Relaxed structures: Hf2Pt9Zn

In Hf2Pt9Zn, one Pt atom in 18 (site 2 of 4) was replaced by Cu, Pd or Au. All runs used one cell of 24 atoms, in which the atoms and the lattice relaxed.

Hf2Pt9Zn (P4/mmm), relaxed in HSE06:
{"group": "P4/mmm", "cell": {"a": 3.976, "c": 11.82}, "sites": [["Hf", "2g", 0, 0, 0.3264], ["Pt", "1c", 0.5, 0.5, 0], ["Pt", "2e", 0, 0.5, 0.5], ["Pt", "2h", 0.5, 0.5, 0.3312], ["Pt", "4i", 0, 0.5, 0.1625], ["Zn", "1a", 0, 0, 0]]}

Cu substituting for Pt (site 2 of 4) in Hf2Pt9Zn (P4/mmm), 1 in 18, relaxed in r2SCAN:
{"group": "Fmmm", "cell": {"a": 7.9, "b": 7.952, "c": 23.751}, "sites": [["Cu", "4b", 0, 0, 0.5], ["Hf", "16m", 0, 0.2469, 0.0871], ["Pt", "4a", 0, 0, 0], ["Pt", "8d", 0.25, 0, 0.25], ["Pt", "8e", 0.25, 0.25, 0], ["Pt", "8i", 0, 0, 0.1684], ["Pt", "8i", 0, 0, 0.3319], ["Pt", "16j", 0.25, 0.25, 0.1679], ["Pt", "16n", 0.2438, 0, 0.4171], ["Zn", "8c", 0, 0.25, 0.25]]}

Cu substituting for Pt (site 2 of 4) in Hf2Pt9Zn (P4/mmm), 1 in 18, relaxed in PBEsol:
{"group": "Fmmm", "cell": {"a": 7.864, "b": 7.906, "c": 23.612}, "sites": [["Cu", "4b", 0, 0, 0.5], ["Hf", "16m", 0, 0.2475, 0.0868], ["Pt", "4a", 0, 0, 0], ["Pt", "8d", 0.25, 0, 0.25], ["Pt", "8e", 0.25, 0.25, 0], ["Pt", "8i", 0, 0, 0.1684], ["Pt", "8i", 0, 0, 0.332], ["Pt", "16j", 0.25, 0.25, 0.168], ["Pt", "16n", 0.2447, 0, 0.417], ["Zn", "8c", 0, 0.25, 0.25]]}

Cu substituting for Pt (site 2 of 4) in Hf2Pt9Zn (P4/mmm), 1 in 18, relaxed in HSE06:
{"group": "Fmmm", "cell": {"a": 7.901, "b": 7.939, "c": 23.731}, "sites": [["Cu", "4b", 0, 0, 0.5], ["Hf", "16m", 0, 0.2465, 0.0873], ["Pt", "4a", 0, 0, 0], ["Pt", "8d", 0.25, 0, 0.25], ["Pt", "8e", 0.25, 0.25, 0], ["Pt", "8i", 0, 0, 0.1685], ["Pt", "8i", 0, 0, 0.3322], ["Pt", "16j", 0.25, 0.25, 0.1678], ["Pt", "16n", 0.2444, 0, 0.417], ["Zn", "8c", 0, 0.25, 0.25]]}

Pd substituting for Pt (site 2 of 4) in Hf2Pt9Zn (P4/mmm), 1 in 18, relaxed in r2SCAN:
{"group": "Fmmm", "cell": {"a": 7.957, "b": 7.958, "c": 23.68}, "sites": [["Hf", "16n", 0.2495, 0, 0.0867], ["Pd", "4b", 0, 0, 0.5], ["Pt", "4a", 0, 0, 0], ["Pt", "8c", 0, 0.25, 0.25], ["Pt", "8e", 0.25, 0.25, 0], ["Pt", "8i", 0, 0, 0.1691], ["Pt", "8i", 0, 0, 0.3315], ["Pt", "16j", 0.25, 0.25, 0.1685], ["Pt", "16m", 0, 0.2496, 0.4158], ["Zn", "8d", 0.25, 0, 0.25]]}

Pd substituting for Pt (site 2 of 4) in Hf2Pt9Zn (P4/mmm), 1 in 18, relaxed in PBEsol:
{"group": "Fmmm", "cell": {"a": 7.913, "b": 7.915, "c": 23.551}, "sites": [["Hf", "16n", 0.2498, 0, 0.0865], ["Pd", "4b", 0, 0, 0.5], ["Pt", "4a", 0, 0, 0], ["Pt", "8c", 0, 0.25, 0.25], ["Pt", "8e", 0.25, 0.25, 0], ["Pt", "8i", 0, 0, 0.169], ["Pt", "8i", 0, 0, 0.3315], ["Pt", "16j", 0.25, 0.25, 0.1685], ["Pt", "16m", 0, 0.2498, 0.4158], ["Zn", "8d", 0.25, 0, 0.25]]}

Pd substituting for Pt (site 2 of 4) in Hf2Pt9Zn (P4/mmm), 1 in 18, relaxed in HSE06:
{"group": "Fmmm", "cell": {"a": 7.951, "b": 7.955, "c": 23.618}, "sites": [["Hf", "16n", 0.2496, 0, 0.0866], ["Pd", "4b", 0, 0, 0.5], ["Pt", "4a", 0, 0, 0], ["Pt", "8c", 0, 0.25, 0.25], ["Pt", "8e", 0.25, 0.25, 0], ["Pt", "8i", 0, 0, 0.1692], ["Pt", "8i", 0, 0, 0.3314], ["Pt", "16j", 0.25, 0.25, 0.1684], ["Pt", "16m", 0, 0.2499, 0.4157], ["Zn", "8d", 0.25, 0, 0.25]]}

Au substituting for Pt (site 2 of 4) in Hf2Pt9Zn (P4/mmm), 1 in 18, relaxed in r2SCAN:
{"group": "Fmmm", "cell": {"a": 7.952, "b": 7.989, "c": 23.78}, "sites": [["Au", "4b", 0, 0, 0.5], ["Hf", "16m", 0, 0.2458, 0.0883], ["Pt", "4a", 0, 0, 0], ["Pt", "8d", 0.25, 0, 0.25], ["Pt", "8e", 0.25, 0.25, 0], ["Pt", "8i", 0, 0, 0.1694], ["Pt", "8i", 0, 0, 0.3316], ["Pt", "16j", 0.25, 0.25, 0.1687], ["Pt", "16n", 0.2496, 0, 0.4154], ["Zn", "8c", 0, 0.25, 0.25]]}

Au substituting for Pt (site 2 of 4) in Hf2Pt9Zn (P4/mmm), 1 in 18, relaxed in PBEsol:
{"group": "Fmmm", "cell": {"a": 7.91, "b": 7.944, "c": 23.647}, "sites": [["Au", "4b", 0, 0, 0.5], ["Hf", "16m", 0, 0.2462, 0.088], ["Pt", "4a", 0, 0, 0], ["Pt", "8d", 0.25, 0, 0.25], ["Pt", "8e", 0.25, 0.25, 0], ["Pt", "8i", 0, 0, 0.1693], ["Pt", "8i", 0, 0, 0.3316], ["Pt", "16j", 0.25, 0.25, 0.1688], ["Pt", "16n", 0.2497, 0, 0.4153], ["Zn", "8c", 0, 0.25, 0.25]]}

Au substituting for Pt (site 2 of 4) in Hf2Pt9Zn (P4/mmm), 1 in 18, relaxed in HSE06:
{"group": "Fmmm", "cell": {"a": 7.944, "b": 7.983, "c": 23.741}, "sites": [["Au", "4b", 0, 0, 0.5], ["Hf", "16m", 0, 0.2455, 0.0884], ["Pt", "4a", 0, 0, 0], ["Pt", "8d", 0.25, 0, 0.25], ["Pt", "8e", 0.25, 0.25, 0], ["Pt", "8i", 0, 0, 0.1694], ["Pt", "8i", 0, 0, 0.3317], ["Pt", "16j", 0.25, 0.25, 0.1686], ["Pt", "16n", 0.2495, 0, 0.4153], ["Zn", "8c", 0, 0.25, 0.25]]}
